Relaxed structures: Ca2FeIrO6

In Ca2FeIrO6, one Ir atom in 4 was replaced by In or Sn. All runs used one cell of 40 atoms, in which the atoms and the lattice relaxed.

Ca2FeIrO6 (C2/m), spin-polarized, not the ground state, relaxed in PBEsol (doubtful):
{"group": "C2/m", "cell": {"a": 9.194, "b": 5.303, "c": 5.408, "beta": 125.62}, "sites": [["Ca", "4i", 0.2494, 0.5, 0.2353], ["Fe", "2a", 0, 0, 0], ["Ir", "2d", 0, 0.5, 0.5], ["O", "4i", 0.242, 0, 0.3406], ["O", "8j", 0.0557, 0.2455, 0.8125]]}

Ca2FeIrO6 (C2/m), spin-polarized, not the ground state, relaxed in HSE06 (doubtful):
{"group": "C2/m", "cell": {"a": 9.347, "b": 5.47, "c": 5.487, "beta": 125.62}, "sites": [["Ca", "4i", 0.2494, 0, 0.7696], ["Fe", "2a", 0, 0, 0], ["Ir", "2d", 0, 0.5, 0.5], ["O", "4i", 0.2404, 0.5, 0.6453], ["O", "8j", 0.0532, 0.2511, 0.8039]]}

In substituting for Ir in Ca2FeIrO6 (C2/m), 1 in 4, spin-polarized, not the ground state, relaxed in r2SCAN (doubtful):
{"group": "C2/m", "cell": {"a": 11.014, "b": 10.933, "c": 9.458, "beta": 125.6}, "sites": [["Ca", "4i", 0.1312, 0, 0.2414], ["Ca", "4i", 0.1325, 0.5, 0.2586], ["Ca", "8j", 0.1361, 0.2548, 0.7511], ["Fe", "4f", 0.25, 0.25, 0.5], ["Fe", "4i", 0.2476, 0.5, 0.0054], ["In", "2d", 0, 0.5, 0.5], ["Ir", "2c", 0, 0, 0.5], ["Ir", "4g", 0, 0.2536, 0], ["O", "4i", 0.0701, 0, 0.7432], ["O", "4i", 0.0886, 0.5, 0.7681], ["O", "8j", 0.0694, 0.2615, 0.2414], ["O", "8j", 0.1447, 0.1274, 0.0467], ["O", "8j", 0.1466, 0.1236, 0.5545], ["O", "8j", 0.1564, 0.3746, 0.0655], ["O", "8j", 0.1652, 0.3695, 0.5579]]}

In substituting for Ir in Ca2FeIrO6 (C2/m), 1 in 4, spin-polarized, not the ground state, relaxed in PBEsol:
{"group": "C2/m", "cell": {"a": 10.857, "b": 10.694, "c": 9.227, "beta": 125.39}, "sites": [["Ca", "4i", 0.1281, 0.5, 0.2429], ["Ca", "4i", 0.1354, 0, 0.2597], ["Ca", "8j", 0.1352, 0.2486, 0.7515], ["Fe", "4f", 0.25, 0.25, 0.5], ["Fe", "4i", 0.2487, 0.5, 0.9927], ["In", "2c", 0, 0, 0.5], ["Ir", "2d", 0, 0.5, 0.5], ["Ir", "4g", 0, 0.2468, 0], ["O", "4i", 0.0797, 0.5, 0.7546], ["O", "4i", 0.0906, 0, 0.7759], ["O", "8j", 0.0769, 0.2425, 0.2563], ["O", "8j", 0.1515, 0.376, 0.0494], ["O", "8j", 0.1529, 0.3715, 0.5527], ["O", "8j", 0.1594, 0.1225, 0.0639], ["O", "8j", 0.1668, 0.13, 0.5592]]}

Sn substituting for Ir in Ca2FeIrO6 (C2/m), 1 in 4, spin-polarized, not the ground state, relaxed in r2SCAN (doubtful):
{"group": "C2/m", "cell": {"a": 10.996, "b": 10.946, "c": 9.427, "beta": 125.63}, "sites": [["Ca", "4i", 0.1312, 0, 0.2451], ["Ca", "4i", 0.1346, 0.5, 0.2543], ["Ca", "8j", 0.135, 0.251, 0.7501], ["Fe", "4f", 0.25, 0.25, 0.5], ["Fe", "4i", 0.2465, 0.5, 0.9997], ["Ir", "2c", 0, 0, 0.5], ["Ir", "4g", 0, 0.2512, 0], ["O", "4i", 0.0731, 0, 0.7425], ["O", "4i", 0.08, 0.5, 0.7578], ["O", "8j", 0.0712, 0.2529, 0.2416], ["O", "8j", 0.1484, 0.1262, 0.0496], ["O", "8j", 0.1494, 0.1244, 0.5534], ["O", "8j", 0.1539, 0.3744, 0.0609], ["O", "8j", 0.1569, 0.3724, 0.5556], ["Sn", "2d", 0, 0.5, 0.5]]}

Sn substituting for Ir in Ca2FeIrO6 (C2/m), 1 in 4, spin-polarized, not the ground state, relaxed in PBEsol:
{"group": "C2/m", "cell": {"a": 10.835, "b": 10.657, "c": 9.206, "beta": 125.36}, "sites": [["Ca", "4i", 0.1304, 0.5, 0.2468], ["Ca", "4i", 0.1325, 0, 0.252], ["Ca", "8j", 0.1346, 0.2513, 0.7532], ["Fe", "4f", 0.25, 0.25, 0.5], ["Fe", "4i", 0.2478, 0.5, 0.9942], ["Ir", "2d", 0, 0.5, 0.5], ["Ir", "4g", 0, 0.2491, 0], ["O", "4i", 0.0791, 0.5, 0.7563], ["O", "4i", 0.0848, 0, 0.7647], ["O", "8j", 0.0793, 0.2494, 0.258], ["O", "8j", 0.1549, 0.3768, 0.0525], ["O", "8j", 0.1569, 0.1224, 0.0581], ["O", "8j", 0.1571, 0.373, 0.5556], ["O", "8j", 0.1594, 0.1291, 0.5564], ["Sn", "2c", 0, 0, 0.5]]}
